Orthorhombic Au2GeP2 from first principles

This crystal was derived from Au2PbP2 (Cmcm) by replacing Pb by Ge.

Method
The geometry is from PBE (420 eV cutoff) under symmetry constraints. Values from the machine-learned potential MACE-MPA-0 follow a separate relaxation.

Computing times, on virtual CPUs of a shared Intel Xeon (Granite Rapids) server
Method | k-points | One run
PBE | 9×9×3 | 2.1 min on 1 CPU
r2SCAN | 9×9×3 | 3.7 min on 1 CPU
MACE-MPA-0 | n/a | under 1 s on 1 CPU
One run is the wall time to compute the 10-atom cell from scratch, at fixed geometry with those k-points, plus any analysis of its bands, orbitals and charges, which differs between methods.

A machine-learned potential finds that this structure, once disturbed, distorts and gains at least 31 meV per atom. The density of states is a broadened average over interpolated bands, and can be 20% or more from the value at the Fermi level itself. The formation energy's elemental references include orthorhombic P.

Properties
Property | Method and value
Formation energy (eV/atom) | PBE gives −0.026, MACE-MPA-0 gives −0.020
Volume per atom (Å³) | PBE gives 20.25, MACE-MPA-0 gives 20.13
Density of states at E_F (states/eV per atom) | PBE gives 0.30
Highest phonon at Γ (cm⁻¹) | PBE gives 543, MACE-MPA-0 gives 493

It has no band gap in PBE. With 13×13×4 k-points in place of 9×9×3, PBE gives a density of states at E_F of 0.34 states/eV per atom.

Stability
At 0 K, PBE finds it unstable, with imaginary vibration at the zone centre (down to 38i cm⁻¹).

Structure
The crystal is orthorhombic (Cmcm). Its primitive cell in POSCAR format:
Au2GeP2
1.0
1.5881 -5.6675 0
1.5881 5.6675 0
0 0 11.2463
P Au Ge
4 4 2
Direct
0.7983 0.2017 0.0449
0.2017 0.7983 0.5449
0.2017 0.7983 0.9551
0.7983 0.2017 0.4551
0 0 0.5
0.7689 0.2311 0.25
0 0 0
0.2311 0.7689 0.75
0.5319 0.4681 0.25
0.4681 0.5319 0.75